Relaxed structures: CdZnS2

In CdZnS2, every S atom was replaced by O, Se or Te. Each began in the structure of CdZnS2, and the atoms and the lattice relaxed within its symmetry.

CdZnO2 (P3m1), relaxed in PBEsol (VASP):
{"group": "P3m1", "cell": {"a": 3.371, "c": 11.321}, "sites": [["Cd", "1b", "1/3", "2/3", 0.9919], ["Cd", "1c", "2/3", "1/3", 0.2673], ["O", "1a", 0, 0, 0.9089], ["O", "1b", "1/3", "2/3", 0.1835], ["O", "1b", "1/3", "2/3", 0.6863], ["O", "1c", "2/3", "1/3", 0.4612], ["Zn", "1a", 0, 0, 0.7379], ["Zn", "1b", "1/3", "2/3", 0.513]]}

CdZnSe2 (P3m1), relaxed in PBEsol (VASP):
{"group": "P3m1", "cell": {"a": 4.133, "c": 13.677}, "sites": [["Cd", "1b", "1/3", "2/3", 0.9944], ["Cd", "1c", "2/3", "1/3", 0.2616], ["Se", "1a", 0, 0, 0.9193], ["Se", "1b", "1/3", "2/3", 0.1857], ["Se", "1b", "1/3", "2/3", 0.6866], ["Se", "1c", "2/3", "1/3", 0.4539], ["Zn", "1a", 0, 0, 0.7407], ["Zn", "1b", "1/3", "2/3", 0.5079]]}

CdZnSe2 (P3m1), held on the lattice of CdZnS2, relaxed in PBEsol (VASP):
{"group": "P3m1", "cell": {"a": 3.94, "c": 13.066}, "sites": [["Cd", "1b", "1/3", "2/3", 0.9953], ["Cd", "1c", "2/3", "1/3", 0.265], ["Se", "1a", 0, 0, 0.9163], ["Se", "1b", "1/3", "2/3", 0.1854], ["Se", "1b", "1/3", "2/3", 0.6866], ["Se", "1c", "2/3", "1/3", 0.4565], ["Zn", "1a", 0, 0, 0.7375], ["Zn", "1b", "1/3", "2/3", 0.5073]]}
